Trigonal AsPSeTe2 from first principles

This crystal was built from BiSbSeTe2 (R3m; itself made from Bi2Te3 by substitution) by replacing Bi by As, then replacing Sb by P.

VASP relaxed the cell in PBE+D3(BJ), with PBE PAW potentials (P, As, Se, Te), a 450 eV cutoff, Gaussian smearing of 0.02 eV. That geometry also served for the hybrid r2SCAN0 (VASP). A copy was also relaxed with the machine-learned potential PET-OMAD-S+D3(BJ).

Computing times, on virtual CPUs of a shared server
Method | k-points | One run
PBE+D3(BJ) (VASP) | 7×7×7 | 40 s on 1 CPU
r2SCAN+rVV10 (VASP) | 7×7×7 | 3.5 min on 1 CPU
r2SCAN0 (VASP) | 4×4×4 | 3.7 min on 2 CPUs
PET-OMAD-S+D3(BJ) | n/a | under 1 s on 1 CPU
One run is the wall time to compute the 5-atom cell from scratch, at fixed geometry with those k-points, plus any analysis of its bands, orbitals and charges, which differs between methods.

Spin-orbit coupling is left out of the properties listed below, though the crystal holds Te. The formation energy's elemental references include orthorhombic P.

data_AsPSeTe2
_symmetry_space_group_name_H-M 'R3m'
_symmetry_Int_Tables_number 160
_cell_length_a 3.866
_cell_length_b 3.866
_cell_length_c 28.17
_cell_angle_alpha 90
_cell_angle_beta 90
_cell_angle_gamma 120
loop_
_atom_site_label
_atom_site_fract_x
_atom_site_fract_y
_atom_site_fract_z
Se1 0 0 0.0029
P1 0 0 0.3909
Te1 0 0 0.7788
Te2 0 0 0.2173
As1 0 0 0.6101

Method | Band gap (eV) | Formation energy (eV/atom) | Volume per atom (Å³) | Bulk modulus (GPa)
PBE+D3(BJ) | 0.28 | 0.011 | 24.31 | 45
r2SCAN0 | 1.21 | n/a | n/a | n/a
PET-OMAD-S+D3(BJ) | n/a | −0.009 | 22.98 | 56

The PBE+D3(BJ) gap is so narrow that the bands may be crossed or inverted.

At 0 K, PBE+D3(BJ) finds no imaginary vibration at the zone centre.